Relaxed structures: PbSnO2

Biaxial strain was applied to PbSnO2 in the (0001) plane. Positive strain is tensile. Indices refer to the conventional cell of the ordered crystal (R3m). The atoms and the rest of the lattice relaxed, so that the only stress is the imposed one.

PbSnO2 (R3m), -3% biaxial strain in the (0001) plane, relaxed in PBE (GPAW):
{"group": "R3m", "cell": {"a": 3.684, "c": 18.829}, "sites": [["O", "3a", 0, 0, 0.1727], ["O", "3a", 0, 0, 0.6002], ["Pb", "3a", 0, 0, 0.9924], ["Sn", "3a", 0, 0, 0.4847]]}

PbSnO2 (R3m), -1.5% biaxial strain in the (0001) plane, relaxed in PBE (GPAW):
{"group": "R3m", "cell": {"a": 3.741, "c": 18.548}, "sites": [["O", "3a", 0, 0, 0.1706], ["O", "3a", 0, 0, 0.6012], ["Pb", "3a", 0, 0, 0.9929], ["Sn", "3a", 0, 0, 0.4852]]}

PbSnO2 (R3m), +1.5% biaxial strain in the (0001) plane, relaxed in PBE (GPAW):
{"group": "R3m", "cell": {"a": 3.854, "c": 17.951}, "sites": [["O", "3a", 0, 0, 0.1663], ["O", "3a", 0, 0, 0.6039], ["Pb", "3a", 0, 0, 0.9939], ["Sn", "3a", 0, 0, 0.4859]]}

PbSnO2 (R3m), +3% biaxial strain in the (0001) plane, relaxed in PBE (GPAW):
{"group": "R3m", "cell": {"a": 3.911, "c": 17.61}, "sites": [["O", "3a", 0, 0, 0.3944], ["O", "3a", 0, 0, 0.8362], ["Pb", "3a", 0, 0, 0.0055], ["Sn", "3a", 0, 0, 0.5139]]}

PbSnO2 (R3m), +3% biaxial strain in the (0001) plane, other dimensions held, relaxed in PBE (GPAW):
{"group": "R3m", "cell": {"a": 3.911, "c": 18.26}, "sites": [["O", "3a", 0, 0, 0.3956], ["O", "3a", 0, 0, 0.835], ["Pb", "3a", 0, 0, 0.0071], ["Sn", "3a", 0, 0, 0.5123]]}
